Relaxed structures: TiNbO4

The crystal structure of TiNbO4 was changed from I41/a to Cmmm or I-4m2. The composition was held, and the atoms and the lattice relaxed within each structure's symmetry.

TiNbO4 (I41/a), unstable to distortion according to a learned potential, relaxed in PBEsol (VASP):
{"group": "I4_1/a", "origin": 2, "cell": {"a": 4.909, "c": 10.059}, "sites": [["Nb", "4a", 0, 0.25, 0.125], ["O", "16f", 0.1863, 0.0247, 0.2839], ["Ti", "4b", 0, 0.25, 0.625]]}

TiNbO4 (I41/a), unstable to distortion according to a learned potential, relaxed in LDA (SIESTA):
{"group": "I4_1/a", "origin": 2, "cell": {"a": 4.874, "c": 10.009}, "sites": [["Nb", "4a", 0, 0.25, 0.125], ["O", "16f", 0.1908, 0.0217, 0.2826], ["Ti", "4b", 0, 0.25, 0.625]]}
